Relaxed structures: YAlF6

Biaxial strain was applied to YAlF6 in the (001) plane. Positive strain is tensile. The atoms and the rest of the lattice relaxed, so that the only stress is the imposed one.

YAlF6 (Fm-3m), relaxed in BLYP (our DFT code):
{"group": "Fm-3m", "cell": {"a": 8.069}, "sites": [["Al", "4b", 0, 0, 0.5], ["F", "24e", 0, 0, 0.2725], ["Y", "4a", 0, 0, 0]]}

YAlF6 (Fm-3m), relaxed in mBEEF (VASP):
{"group": "Fm-3m", "cell": {"a": 7.949}, "sites": [["Al", "4b", 0, 0, 0.5], ["F", "24e", 0, 0, 0.273], ["Y", "4a", 0, 0, 0]]}

YAlF6 (Fm-3m), relaxed in revTPSS (VASP):
{"group": "Fm-3m", "cell": {"a": 7.991}, "sites": [["Al", "4b", 0, 0, 0.5], ["F", "24e", 0, 0, 0.2725], ["Y", "4a", 0, 0, 0]]}

YAlF6 (Fm-3m), relaxed in HISS (our DFT code):
{"group": "Fm-3m", "cell": {"a": 7.942}, "sites": [["Al", "4b", 0, 0, 0.5], ["F", "24e", 0, 0, 0.2732], ["Y", "4a", 0, 0, 0]]}

YAlF6 (Fm-3m), relaxed in LDA (CP2K):
{"group": "Fm-3m", "cell": {"a": 7.843}, "sites": [["Al", "4b", 0, 0, 0.5], ["F", "24e", 0, 0, 0.2718], ["Y", "4a", 0, 0, 0]]}

YAlF6 (Fm-3m), -3% biaxial strain in the (001) plane, relaxed in r2SCAN (our DFT code):
{"group": "I4/mmm", "cell": {"a": 5.453, "c": 7.996}, "sites": [["Al", "2b", 0, 0, 0.5], ["F", "4e", 0, 0, 0.2725], ["F", "8h", 0.2273, 0.2273, 0.5], ["Y", "2a", 0, 0, 0]]}

YAlF6 (Fm-3m), -3% biaxial strain in the (001) plane, relaxed in PBEsol (Quantum ESPRESSO):
{"group": "I4/mmm", "cell": {"a": 5.45, "c": 7.992}, "sites": [["Al", "2b", 0, 0, 0.5], ["F", "4e", 0, 0, 0.2712], ["F", "8h", 0.2285, 0.2285, 0.5], ["Y", "2a", 0, 0, 0]]}

YAlF6 (Fm-3m), -3% biaxial strain in the (001) plane, relaxed in BLYP (our DFT code):
{"group": "I4/mmm", "cell": {"a": 5.535, "c": 8.121}, "sites": [["Al", "2b", 0, 0, 0.5], ["F", "4e", 0, 0, 0.2718], ["F", "8h", 0.2277, 0.2277, 0.5], ["Y", "2a", 0, 0, 0]]}

YAlF6 (Fm-3m), -3% biaxial strain in the (001) plane, relaxed in mBEEF (VASP):
{"group": "I4/mmm", "cell": {"a": 5.452, "c": 8.007}, "sites": [["Al", "2b", 0, 0, 0.5], ["F", "4e", 0, 0, 0.2726], ["F", "8h", 0.2272, 0.2272, 0.5], ["Y", "2a", 0, 0, 0]]}

YAlF6 (Fm-3m), -3% biaxial strain in the (001) plane, relaxed in revTPSS (VASP):
{"group": "I4/mmm", "cell": {"a": 5.481, "c": 8.036}, "sites": [["Al", "2b", 0, 0, 0.5], ["F", "4e", 0, 0, 0.2721], ["F", "8h", 0.2278, 0.2278, 0.5], ["Y", "2a", 0, 0, 0]]}

YAlF6 (Fm-3m), -3% biaxial strain in the (001) plane, relaxed in HISS (our DFT code):
{"group": "I4/mmm", "cell": {"a": 5.447, "c": 7.989}, "sites": [["Al", "2b", 0, 0, 0.5], ["F", "4e", 0, 0, 0.2726], ["F", "8h", 0.2271, 0.2271, 0.5], ["Y", "2a", 0, 0, 0]]}

YAlF6 (Fm-3m), -3% biaxial strain in the (001) plane, relaxed in HSE06 (our DFT code):
{"group": "I4/mmm", "cell": {"a": 5.455, "c": 8.002}, "sites": [["Al", "2b", 0, 0, 0.5], ["F", "4e", 0, 0, 0.2724], ["F", "8h", 0.2275, 0.2275, 0.5], ["Y", "2a", 0, 0, 0]]}

YAlF6 (Fm-3m), -3% biaxial strain in the (001) plane, relaxed in LDA (CP2K):
{"group": "I4/mmm", "cell": {"a": 5.38, "c": 7.887}, "sites": [["Al", "2b", 0, 0, 0.5], ["F", "4e", 0, 0, 0.2713], ["F", "8h", 0.2281, 0.2281, 0.5], ["Y", "2a", 0, 0, 0]]}

YAlF6 (Fm-3m), -1.5% biaxial strain in the (001) plane, relaxed in r2SCAN (our DFT code):
{"group": "I4/mmm", "cell": {"a": 5.537, "c": 7.972}, "sites": [["Al", "2b", 0, 0, 0.5], ["F", "4e", 0, 0, 0.2728], ["F", "8h", 0.2272, 0.2272, 0.5], ["Y", "2a", 0, 0, 0]]}

YAlF6 (Fm-3m), -1.5% biaxial strain in the (001) plane, relaxed in PBEsol (Quantum ESPRESSO):
{"group": "I4/mmm", "cell": {"a": 5.535, "c": 7.969}, "sites": [["Al", "2b", 0, 0, 0.5], ["F", "4e", 0, 0, 0.2715], ["F", "8h", 0.2284, 0.2284, 0.5], ["Y", "2a", 0, 0, 0]]}

YAlF6 (Fm-3m), -1.5% biaxial strain in the (001) plane, relaxed in BLYP (our DFT code):
{"group": "I4/mmm", "cell": {"a": 5.62, "c": 8.094}, "sites": [["Al", "2b", 0, 0, 0.5], ["F", "4e", 0, 0, 0.2722], ["F", "8h", 0.2276, 0.2276, 0.5], ["Y", "2a", 0, 0, 0]]}

YAlF6 (Fm-3m), -1.5% biaxial strain in the (001) plane, relaxed in mBEEF (VASP):
{"group": "I4/mmm", "cell": {"a": 5.537, "c": 7.977}, "sites": [["Al", "2b", 0, 0, 0.5], ["F", "4e", 0, 0, 0.2728], ["F", "8h", 0.2271, 0.2271, 0.5], ["Y", "2a", 0, 0, 0]]}

YAlF6 (Fm-3m), -1.5% biaxial strain in the (001) plane, relaxed in revTPSS (VASP):
{"group": "I4/mmm", "cell": {"a": 5.566, "c": 8.013}, "sites": [["Al", "2b", 0, 0, 0.5], ["F", "4e", 0, 0, 0.2723], ["F", "8h", 0.2276, 0.2276, 0.5], ["Y", "2a", 0, 0, 0]]}

YAlF6 (Fm-3m), -1.5% biaxial strain in the (001) plane, relaxed in HISS (our DFT code):
{"group": "I4/mmm", "cell": {"a": 5.531, "c": 7.965}, "sites": [["Al", "2b", 0, 0, 0.5], ["F", "4e", 0, 0, 0.2729], ["F", "8h", 0.227, 0.227, 0.5], ["Y", "2a", 0, 0, 0]]}

YAlF6 (Fm-3m), -1.5% biaxial strain in the (001) plane, relaxed in HSE06 (our DFT code):
{"group": "I4/mmm", "cell": {"a": 5.539, "c": 7.977}, "sites": [["Al", "2b", 0, 0, 0.5], ["F", "4e", 0, 0, 0.2726], ["F", "8h", 0.2273, 0.2273, 0.5], ["Y", "2a", 0, 0, 0]]}

YAlF6 (Fm-3m), -1.5% biaxial strain in the (001) plane, relaxed in LDA (CP2K):
{"group": "I4/mmm", "cell": {"a": 5.463, "c": 7.865}, "sites": [["Al", "2b", 0, 0, 0.5], ["F", "4e", 0, 0, 0.2716], ["F", "8h", 0.2282, 0.2282, 0.5], ["Y", "2a", 0, 0, 0]]}

YAlF6 (Fm-3m), +1.5% biaxial strain in the (001) plane, relaxed in r2SCAN (our DFT code):
{"group": "I4/mmm", "cell": {"a": 5.706, "c": 7.928}, "sites": [["Al", "2b", 0, 0, 0.5], ["F", "4e", 0, 0, 0.2732], ["F", "8h", 0.2268, 0.2268, 0.5], ["Y", "2a", 0, 0, 0]]}

YAlF6 (Fm-3m), +1.5% biaxial strain in the (001) plane, relaxed in PBEsol (Quantum ESPRESSO):
{"group": "I4/mmm", "cell": {"a": 5.703, "c": 7.926}, "sites": [["Al", "2b", 0, 0, 0.5], ["F", "4e", 0, 0, 0.2719], ["F", "8h", 0.2281, 0.2281, 0.5], ["Y", "2a", 0, 0, 0]]}

YAlF6 (Fm-3m), +1.5% biaxial strain in the (001) plane, relaxed in BLYP (our DFT code):
{"group": "I4/mmm", "cell": {"a": 5.791, "c": 8.045}, "sites": [["Al", "2b", 0, 0, 0.5], ["F", "4e", 0, 0, 0.2727], ["F", "8h", 0.2274, 0.2274, 0.5], ["Y", "2a", 0, 0, 0]]}

YAlF6 (Fm-3m), +1.5% biaxial strain in the (001) plane, relaxed in mBEEF (VASP):
{"group": "I4/mmm", "cell": {"a": 5.705, "c": 7.923}, "sites": [["Al", "2b", 0, 0, 0.5], ["F", "4e", 0, 0, 0.2732], ["F", "8h", 0.2267, 0.2267, 0.5], ["Y", "2a", 0, 0, 0]]}

YAlF6 (Fm-3m), +1.5% biaxial strain in the (001) plane, relaxed in revTPSS (VASP):
{"group": "I4/mmm", "cell": {"a": 5.735, "c": 7.971}, "sites": [["Al", "2b", 0, 0, 0.5], ["F", "4e", 0, 0, 0.2727], ["F", "8h", 0.2272, 0.2272, 0.5], ["Y", "2a", 0, 0, 0]]}

YAlF6 (Fm-3m), +1.5% biaxial strain in the (001) plane, relaxed in HISS (our DFT code):
{"group": "I4/mmm", "cell": {"a": 5.7, "c": 7.92}, "sites": [["Al", "2b", 0, 0, 0.5], ["F", "4e", 0, 0, 0.2734], ["F", "8h", 0.2266, 0.2266, 0.5], ["Y", "2a", 0, 0, 0]]}

YAlF6 (Fm-3m), +1.5% biaxial strain in the (001) plane, relaxed in HSE06 (our DFT code):
{"group": "I4/mmm", "cell": {"a": 5.708, "c": 7.931}, "sites": [["Al", "2b", 0, 0, 0.5], ["F", "4e", 0, 0, 0.273], ["F", "8h", 0.2269, 0.2269, 0.5], ["Y", "2a", 0, 0, 0]]}

YAlF6 (Fm-3m), +1.5% biaxial strain in the (001) plane, relaxed in LDA (CP2K):
{"group": "I4/mmm", "cell": {"a": 5.63, "c": 7.823}, "sites": [["Al", "2b", 0, 0, 0.5], ["F", "4e", 0, 0, 0.2719], ["F", "8h", 0.2282, 0.2282, 0.5], ["Y", "2a", 0, 0, 0]]}

YAlF6 (Fm-3m), +3% biaxial strain in the (001) plane, relaxed in r2SCAN (our DFT code):
{"group": "I4/mmm", "cell": {"a": 5.79, "c": 7.908}, "sites": [["Al", "2b", 0, 0, 0.5], ["F", "4e", 0, 0, 0.2733], ["F", "8h", 0.2264, 0.2264, 0.5], ["Y", "2a", 0, 0, 0]]}

YAlF6 (Fm-3m), +3% biaxial strain in the (001) plane, relaxed in PBEsol (Quantum ESPRESSO):
{"group": "I4/mmm", "cell": {"a": 5.788, "c": 7.906}, "sites": [["Al", "2b", 0, 0, 0.5], ["F", "4e", 0, 0, 0.272], ["F", "8h", 0.2279, 0.2279, 0.5], ["Y", "2a", 0, 0, 0]]}

YAlF6 (Fm-3m), +3% biaxial strain in the (001) plane, relaxed in BLYP (our DFT code):
{"group": "I4/mmm", "cell": {"a": 5.877, "c": 8.023}, "sites": [["Al", "2b", 0, 0, 0.5], ["F", "4e", 0, 0, 0.2729], ["F", "8h", 0.2271, 0.2271, 0.5], ["Y", "2a", 0, 0, 0]]}

YAlF6 (Fm-3m), +3% biaxial strain in the (001) plane, relaxed in mBEEF (VASP):
{"group": "I4/mmm", "cell": {"a": 5.79, "c": 7.899}, "sites": [["Al", "2b", 0, 0, 0.5], ["F", "4e", 0, 0, 0.2733], ["F", "8h", 0.2264, 0.2264, 0.5], ["Y", "2a", 0, 0, 0]]}

YAlF6 (Fm-3m), +3% biaxial strain in the (001) plane, relaxed in revTPSS (VASP):
{"group": "I4/mmm", "cell": {"a": 5.82, "c": 7.951}, "sites": [["Al", "2b", 0, 0, 0.5], ["F", "4e", 0, 0, 0.2729], ["F", "8h", 0.2269, 0.2269, 0.5], ["Y", "2a", 0, 0, 0]]}

YAlF6 (Fm-3m), +3% biaxial strain in the (001) plane, relaxed in HISS (our DFT code):
{"group": "I4/mmm", "cell": {"a": 5.784, "c": 7.899}, "sites": [["Al", "2b", 0, 0, 0.5], ["F", "4e", 0, 0, 0.2735], ["F", "8h", 0.2263, 0.2263, 0.5], ["Y", "2a", 0, 0, 0]]}

YAlF6 (Fm-3m), +3% biaxial strain in the (001) plane, relaxed in HSE06 (our DFT code):
{"group": "I4/mmm", "cell": {"a": 5.793, "c": 7.91}, "sites": [["Al", "2b", 0, 0, 0.5], ["F", "4e", 0, 0, 0.2731], ["F", "8h", 0.2266, 0.2266, 0.5], ["Y", "2a", 0, 0, 0]]}

YAlF6 (Fm-3m), +3% biaxial strain in the (001) plane, relaxed in LDA (CP2K):
{"group": "I4/mmm", "cell": {"a": 5.713, "c": 7.804}, "sites": [["Al", "2b", 0, 0, 0.5], ["F", "4e", 0, 0, 0.2721], ["F", "8h", 0.2281, 0.2281, 0.5], ["Y", "2a", 0, 0, 0]]}

YAlF6 (Fm-3m), +3% biaxial strain in the (001) plane, other dimensions held, relaxed in r2SCAN (our DFT code):
{"group": "I4/mmm", "cell": {"a": 5.79, "c": 7.95}, "sites": [["Al", "2b", 0, 0, 0.5], ["F", "4e", 0, 0, 0.2734], ["F", "8h", 0.2264, 0.2264, 0.5], ["Y", "2a", 0, 0, 0]]}

YAlF6 (Fm-3m), +3% biaxial strain in the (001) plane, other dimensions held, relaxed in PBEsol (Quantum ESPRESSO):
{"group": "I4/mmm", "cell": {"a": 5.788, "c": 7.946}, "sites": [["Al", "2b", 0, 0, 0.5], ["F", "4e", 0, 0, 0.272], ["F", "8h", 0.2278, 0.2278, 0.5], ["Y", "2a", 0, 0, 0]]}

YAlF6 (Fm-3m), +3% biaxial strain in the (001) plane, other dimensions held, relaxed in BLYP (our DFT code):
{"group": "I4/mmm", "cell": {"a": 5.877, "c": 8.069}, "sites": [["Al", "2b", 0, 0, 0.5], ["F", "4e", 0, 0, 0.273], ["F", "8h", 0.2271, 0.2271, 0.5], ["Y", "2a", 0, 0, 0]]}

YAlF6 (Fm-3m), +3% biaxial strain in the (001) plane, other dimensions held, relaxed in mBEEF (VASP):
{"group": "I4/mmm", "cell": {"a": 5.79, "c": 7.949}, "sites": [["Al", "2b", 0, 0, 0.5], ["F", "4e", 0, 0, 0.2734], ["F", "8h", 0.2264, 0.2264, 0.5], ["Y", "2a", 0, 0, 0]]}

YAlF6 (Fm-3m), +3% biaxial strain in the (001) plane, other dimensions held, relaxed in revTPSS (VASP):
{"group": "I4/mmm", "cell": {"a": 5.82, "c": 7.991}, "sites": [["Al", "2b", 0, 0, 0.5], ["F", "4e", 0, 0, 0.2729], ["F", "8h", 0.2268, 0.2268, 0.5], ["Y", "2a", 0, 0, 0]]}

YAlF6 (Fm-3m), +3% biaxial strain in the (001) plane, other dimensions held, relaxed in HISS (our DFT code):
{"group": "I4/mmm", "cell": {"a": 5.784, "c": 7.942}, "sites": [["Al", "2b", 0, 0, 0.5], ["F", "4e", 0, 0, 0.2735], ["F", "8h", 0.2262, 0.2262, 0.5], ["Y", "2a", 0, 0, 0]]}

YAlF6 (Fm-3m), +3% biaxial strain in the (001) plane, other dimensions held, relaxed in HSE06 (our DFT code):
{"group": "I4/mmm", "cell": {"a": 5.793, "c": 7.953}, "sites": [["Al", "2b", 0, 0, 0.5], ["F", "4e", 0, 0, 0.2732], ["F", "8h", 0.2265, 0.2265, 0.5], ["Y", "2a", 0, 0, 0]]}

YAlF6 (Fm-3m), +3% biaxial strain in the (001) plane, other dimensions held, relaxed in LDA (CP2K):
{"group": "I4/mmm", "cell": {"a": 5.713, "c": 7.844}, "sites": [["Al", "2b", 0, 0, 0.5], ["F", "4e", 0, 0, 0.272], ["F", "8h", 0.2281, 0.2281, 0.5], ["Y", "2a", 0, 0, 0]]}
